Relaxed structures: In2CuSn

In In2CuSn, every Cu atom was replaced by Ag or Au. Each began in the structure of In2CuSn, and the atoms and the lattice relaxed within its symmetry.

In2AgSn (P-3m1), held on the lattice of In2CuSn, relaxed in PBE (VASP):
{"group": "P-3m1", "cell": {"a": 3.491, "c": 8.983}, "sites": [["Ag", "1b", 0, 0, 0.5], ["In", "2d", "1/3", "2/3", 0.2704], ["Sn", "1a", 0, 0, 0]]}
